Relaxed structures: Ti4Pt3NiGe4

One point defect at a time was put into Ti4Pt3NiGe4: Ti vacancy (site 3 of 4); Ge vacancy (site 2 of 4). The perfect cell has 36 atoms. Its lattice was held, and the atoms relaxed.

Ti4Pt3NiGe4 (R3m), relaxed in HISS:
{"group": "R3m", "cell": {"a": 4.125, "c": 40.427}, "sites": [["Ge", "3a", 0, 0, 0.1216], ["Ge", "3a", 0, 0, 0.3777], ["Ge", "3a", 0, 0, 0.626], ["Ge", "3a", 0, 0, 0.8741], ["Ni", "3a", 0, 0, 0.0624], ["Pt", "3a", 0, 0, 0.3143], ["Pt", "3a", 0, 0, 0.5626], ["Pt", "3a", 0, 0, 0.8108], ["Ti", "3a", 0, 0, 0.0031], ["Ti", "3a", 0, 0, 0.2509], ["Ti", "3a", 0, 0, 0.4991], ["Ti", "3a", 0, 0, 0.7476]]}

Ti4Pt3NiGe4 (R3m), relaxed in HSE06:
{"group": "R3m", "cell": {"a": 4.141, "c": 40.584}, "sites": [["Ge", "3a", 0, 0, 0.1216], ["Ge", "3a", 0, 0, 0.3777], ["Ge", "3a", 0, 0, 0.626], ["Ge", "3a", 0, 0, 0.8742], ["Ni", "3a", 0, 0, 0.0624], ["Pt", "3a", 0, 0, 0.3143], ["Pt", "3a", 0, 0, 0.5626], ["Pt", "3a", 0, 0, 0.8108], ["Ti", "3a", 0, 0, 0.003], ["Ti", "3a", 0, 0, 0.2509], ["Ti", "3a", 0, 0, 0.4991], ["Ti", "3a", 0, 0, 0.7476]]}

A neutral Ti vacancy (site 3 of 4) in Ti4Pt3NiGe4 (R3m), 36-atom cell, relaxed in r2SCAN:
35
Lattice="6.2276 -3.5955 0 -6.2276 -3.5955 0 2.0759 -1.1985 -13.5739" pbc="T T T"
Pt -2.076 -3.596 -12.8
Pt 2.077 -3.595 -12.8
Pt 6.227 -3.595 -12.807
Ge 2.076 -5.993 -11.909
Ge 0 -2.397 -11.909
Ge 4.152 -2.397 -11.928
Ti -2.076 -3.595 -10.198
Ti 2.075 -3.596 -10.198
Ti 6.228 -3.596 -10.203
Pt 4.152 -2.397 -9.387
Pt 2.075 -5.993 -9.333
Pt 0 -2.396 -9.333
Ge -0.037 -4.815 -8.429
Ge 4.152 -4.751 -8.429
Ge 2.113 -1.22 -8.429
Ti 2.076 -5.992 -6.797
Ti 0 -2.397 -6.797
Pt -0.061 -4.829 -5.867
Pt 4.151 -4.724 -5.867
Pt 2.137 -1.234 -5.868
Ge -2.076 -3.555 -4.958
Ge 2.041 -3.616 -4.958
Ge 6.262 -3.615 -4.958
Ti -0.022 -4.806 -3.274
Ti 4.152 -4.769 -3.274
Ti 2.098 -1.211 -3.274
Ni -2.076 -3.578 -2.553
Ni 2.061 -3.604 -2.553
Ni 6.242 -3.604 -2.553
Ge 2.076 -5.993 -1.804
Ge 0.001 -2.397 -1.804
Ge 4.152 -2.397 -1.802
Ti -2.074 -3.59 -0.115
Ti 2.072 -3.6 -0.115
Ti 6.229 -3.596 -0.115

A neutral Ti vacancy (site 3 of 4) in Ti4Pt3NiGe4 (R3m), 36-atom cell, relaxed in PBEsol:
35
Lattice="6.1979 -3.5784 0 -6.1979 -3.5784 0 2.066 -1.1928 -13.5114" pbc="T T T"
Pt -2.066 -3.583 -12.74
Pt 2.07 -3.576 -12.74
Pt 6.194 -3.576 -12.746
Ge 2.066 -5.964 -11.856
Ge 0 -2.385 -11.856
Ge 4.133 -2.386 -11.863
Ti -2.066 -3.578 -10.151
Ti 2.065 -3.579 -10.151
Ti 6.199 -3.579 -10.155
Pt 2.065 -5.965 -9.293
Pt 0 -2.385 -9.293
Pt 4.133 -2.386 -9.31
Ge -0.028 -4.787 -8.394
Ge 4.132 -4.739 -8.394
Ge 2.095 -1.209 -8.393
Ti 2.065 -5.964 -6.759
Ti 0 -2.385 -6.759
Pt -0.065 -4.807 -5.848
Pt 4.131 -4.697 -5.848
Pt 2.131 -1.23 -5.849
Ge 2.033 -3.598 -4.935
Ge 6.231 -3.597 -4.935
Ge -2.066 -3.54 -4.935
Ti -0.023 -4.784 -3.263
Ti 4.131 -4.745 -3.263
Ti 2.089 -1.206 -3.264
Ni -2.066 -3.561 -2.537
Ni 2.051 -3.587 -2.537
Ni 6.211 -3.586 -2.537
Ge 2.066 -5.965 -1.8
Ge 0.001 -2.385 -1.8
Ge 4.131 -2.385 -1.797
Ti -2.061 -3.572 -0.117
Ti 2.062 -3.586 -0.117
Ti 6.197 -3.578 -0.117

A neutral Ti vacancy (site 3 of 4) in Ti4Pt3NiGe4 (R3m), 36-atom cell, relaxed in HSE06:
35
Lattice="6.2118 -3.5864 0 -6.2118 -3.5864 0 2.0706 -1.1955 -13.528" pbc="T T T"
Pt -2.071 -3.579 -12.761
Pt 2.064 -3.59 -12.761
Pt 6.218 -3.59 -12.771
Ge 2.07 -5.978 -11.865
Ge 0 -2.39 -11.865
Ge 4.141 -2.391 -11.912
Ti -2.071 -3.59 -10.169
Ti 2.073 -3.584 -10.169
Ti 6.207 -3.584 -10.174
Pt 4.141 -2.391 -9.419
Pt 2.069 -5.978 -9.292
Pt 0 -2.39 -9.292
Ge -0.058 -4.815 -8.401
Ge 4.141 -4.715 -8.401
Ge 2.128 -1.229 -8.401
Ti 2.071 -5.977 -6.792
Ti 0 -2.391 -6.792
Pt -0.097 -4.838 -5.833
Pt 4.141 -4.67 -5.833
Pt 2.168 -1.252 -5.834
Ge 1.989 -3.633 -4.94
Ge 6.293 -3.633 -4.94
Ge -2.071 -3.492 -4.94
Ti -0.027 -4.798 -3.243
Ti 4.142 -4.75 -3.243
Ti 2.099 -1.212 -3.242
Ni -2.071 -3.566 -2.549
Ni 2.053 -3.596 -2.549
Ni 6.231 -3.597 -2.549
Ge 2.071 -5.977 -1.794
Ge -0.001 -2.391 -1.794
Ge 4.143 -2.392 -1.789
Ti -2.073 -3.582 -0.107
Ti 2.066 -3.586 -0.107
Ti 6.219 -3.591 -0.108

A neutral Ge vacancy (site 2 of 4) in Ti4Pt3NiGe4 (R3m), 36-atom cell, spin-polarized, relaxed in r2SCAN:
35
Lattice="6.2276 -3.5955 0 -6.2276 -3.5955 0 2.0759 -1.1985 -13.5739" pbc="T T T"
Pt 0 -7.185 -12.809
Pt -2.071 -3.598 -12.806
Pt 2.071 -3.598 -12.809
Ge 2.075 -5.992 -11.922
Ge 0.001 -2.396 -11.922
Ge 4.152 -2.398 -11.922
Ti 0 -7.19 -10.225
Ti -2.075 -3.596 -10.225
Ti 2.075 -3.596 -10.225
Pt 2.068 -5.988 -9.336
Pt 0.008 -2.393 -9.336
Pt 4.152 -2.406 -9.336
Ge -4.13 -4.782 -8.45
Ge 4.152 -4.819 -8.45
Ge -0.022 -4.781 -8.45
Ti 2.037 -5.97 -6.74
Ti 0.039 -2.374 -6.74
Ti 4.152 -2.442 -6.74
Pt -4.142 -4.788 -5.864
Pt -0.01 -4.788 -5.864
Pt 4.152 -4.806 -5.864
Ge 2.076 -3.596 -4.905
Ge 6.228 -3.596 -4.905
Ti 0.024 -4.808 -3.289
Ti 4.152 -4.766 -3.289
Ti 2.051 -1.213 -3.289
Ni -2.076 -3.595 -2.53
Ni 2.076 -3.596 -2.524
Ni 6.228 -3.595 -2.524
Ge 2.072 -5.99 -1.827
Ge 0.003 -2.395 -1.828
Ge 4.152 -2.401 -1.828
Ti -2.076 -3.595 -0.178
Ti 2.076 -3.596 -0.129
Ti 6.228 -3.595 -0.129

A neutral Ge vacancy (site 2 of 4) in Ti4Pt3NiGe4 (R3m), 36-atom cell, spin-polarized, relaxed in PBEsol (doubtful):
35
Lattice="6.1979 -3.5784 0 -6.1979 -3.5784 0 2.066 -1.1928 -13.5114" pbc="T T T"
Pt 0 -7.149 -12.753
Pt 2.059 -3.582 -12.753
Pt -2.06 -3.582 -12.749
Ge 2.065 -5.963 -11.867
Ge 0.001 -2.384 -11.867
Ge 4.131 -2.388 -11.867
Ti 0 -7.156 -10.18
Ti -2.065 -3.579 -10.18
Ti 2.065 -3.579 -10.18
Pt 2.057 -5.959 -9.292
Pt 0.009 -2.38 -9.292
Pt 4.132 -2.396 -9.292
Ge -4.106 -4.757 -8.408
Ge -0.025 -4.757 -8.408
Ge 4.132 -4.801 -8.408
Ti 2.014 -5.934 -6.71
Ti 0.054 -2.355 -6.71
Ti 4.133 -2.448 -6.71
Pt -4.108 -4.758 -5.833
Pt -0.022 -4.758 -5.834
Pt 4.133 -4.798 -5.833
Ge 2.066 -3.579 -4.88
Ge 6.199 -3.578 -4.88
Ti 0.017 -4.781 -3.269
Ti 4.132 -4.75 -3.267
Ti 2.047 -1.203 -3.267
Ni -2.067 -3.578 -2.533
Ni 2.065 -3.578 -2.512
Ni 6.198 -3.578 -2.512
Ge 2.058 -5.959 -1.821
Ge 0.006 -2.381 -1.822
Ge 4.131 -2.393 -1.822
Ti -2.067 -3.578 -0.184
Ti 2.066 -3.579 -0.129
Ti 6.198 -3.578 -0.129
